Hexagonal TiNiSb from first principles

The starting structure is a calculated one from the Open Quantum Materials Database.

Structure relaxed by r2SCAN in a DFT program. Relaxed separately: PBEsol.

Computing times, on virtual CPUs of a shared AMD EPYC server
Method | k-points | One run
r2SCAN | 10×10×6 | 50 s on 1 CPU
PBEsol | 10×10×6 | 29 s on 1 CPU
r2SCAN+rVV10 | 10×10×6 | 32 s on 1 CPU
HSE06 | 8×8×5 | 64 s on 4 CPUs
PBEsol+DMFT (w2dynamics) | 12×12×8 | not given
One run is the wall time to compute the 6-atom cell from scratch, at fixed geometry with those k-points, plus any analysis of its bands, orbitals and charges, which differs between methods. DMFT's k-points and times are for primitive cells, which can have fewer atoms, and one run covers its bands and all the iterations of its loop.

The properties listed below are for a state with no moment on Ni. The plasma energy is the unscreened one, from the bands' slopes on the Fermi surface, which was sampled on a fine grid of its own, and not on the k-mesh. It is not the plasmon's energy, which is shifted by transitions between bands. Among metals that have been measured, Drude fits to optical data mostly come within 10% of such values for simple and noble metals. They are up to about 40% lower for transition metals and their compounds, and lower still for strongly correlated ones. The mean over directions is a root mean square, and can be far from the value in any one direction: here the values in the basal plane and along c differ by a factor of up to 2.6. The resistivity is only the part that phonons cause in a perfect, ordered crystal, by the Boltzmann equation with harmonic phonons and no thermal expansion. In tests, half of 74 compounds measured 1.1 to 2 times r2SCAN's value, or 1.2 to 2.1 times PBEsol's, in part from their defects. A quarter measured more, carbides often several times as much, and a few about a third less than was computed. The mean over directions is the inverse of the mean conductivity, and is near a polycrystal's value.

data_TiNiSb
_symmetry_space_group_name_H-M 'P63mc'
_symmetry_Int_Tables_number 186
_cell_length_a 4.225
_cell_length_b 4.225
_cell_length_c 6.466
_cell_angle_alpha 90
_cell_angle_beta 90
_cell_angle_gamma 120
loop_
_atom_site_label
_atom_site_fract_x
_atom_site_fract_y
_atom_site_fract_z
Ti1 0 0 0.0091
Ni1 0.3333 0.6667 0.1388
Sb1 0.6667 0.3333 0.2527

Property | r2SCAN | PBEsol
Formation energy (eV/atom) | −0.506 | −0.517
Volume per atom (Å³) | 16.66 | 16.07
Resistivity from phonons at 300 K (mean over directions), in μΩ cm | 60.5 | 57.7
Drude plasma energy (mean over directions), in eV | 2.50 | 2.26

It has no band gap in r2SCAN, and the states at the Fermi level are mainly Ti d and Ni d. It has none in HSE06 either. Dynamical mean-field theory (PBEsol+DMFT in w2dynamics; U = 8.5 eV and J = 0.93 eV on Ni d; U = 3.7 eV and J = 0.57 eV on Ti d; a static U of 2 eV on Sb p) describes the paramagnet at 600 K. Such results depend on U and J, and some true Mott insulators stay metals. The paramagnet is a Fermi liquid. It has a mass enhancement of 1.3 and no large unscreened d moment.

At 0 K, r2SCAN finds no imaginary vibration in a supercell of 192 atoms.